Relaxed structures: Cs2P2SO5

In Cs2P2SO5, every Cs atom was replaced by K or Rb. Each began in the structure of Cs2P2SO5, and the atoms and the lattice relaxed within its symmetry.

Cs2P2SO5 (Imm2), relaxed in PBEsol:
{"group": "Imm2", "cell": {"a": 6.721, "b": 8.493, "c": 8.185}, "sites": [["Cs", "2a", 0, 0, 0.2597], ["Cs", "2a", 0, 0, 0.7441], ["O", "2b", 0, 0.5, 0.8712], ["O", "8e", 0.1928, 0.2599, 0.9816], ["P", "4d", 0, 0.3474, 0.9968], ["S", "2b", 0, 0.5, 0.2048]]}

Rb2P2SO5 (Imm2), unstable to distortion according to a learned potential, relaxed in r2SCAN:
{"group": "Imm2", "cell": {"a": 6.443, "b": 8.331, "c": 7.677}, "sites": [["O", "2b", 0, 0.5, 0.8644], ["O", "8e", 0.1997, 0.2562, 0.9807], ["P", "4d", 0, 0.3451, 0.9972], ["Rb", "2a", 0, 0, 0.2564], ["Rb", "2a", 0, 0, 0.7439], ["S", "2b", 0, 0.5, 0.2181]]}

Rb2P2SO5 (Imm2), held on the lattice of Cs2P2SO5, relaxed in PBEsol:
{"group": "Imm2", "cell": {"a": 6.721, "b": 8.493, "c": 8.185}, "sites": [["O", "2b", 0, 0.5, 0.8638], ["O", "8e", 0.1926, 0.2595, 0.9724], ["P", "4d", 0, 0.3471, 0.9889], ["Rb", "2a", 0, 0, 0.2905], ["Rb", "2a", 0, 0, 0.7811], ["S", "2b", 0, 0.5, 0.1971]]}

Rb2P2SO5 (Imm2), held on the lattice of Cs2P2SO5, relaxed in r2SCAN:
{"group": "Imm2", "cell": {"a": 6.795, "b": 8.542, "c": 8.18}, "sites": [["O", "2b", 0, 0.5, 0.8679], ["O", "8e", 0.1892, 0.2612, 0.975], ["P", "4d", 0, 0.3479, 0.9913], ["Rb", "2a", 0, 0, 0.278], ["Rb", "2a", 0, 0, 0.7723], ["S", "2b", 0, 0.5, 0.1994]]}
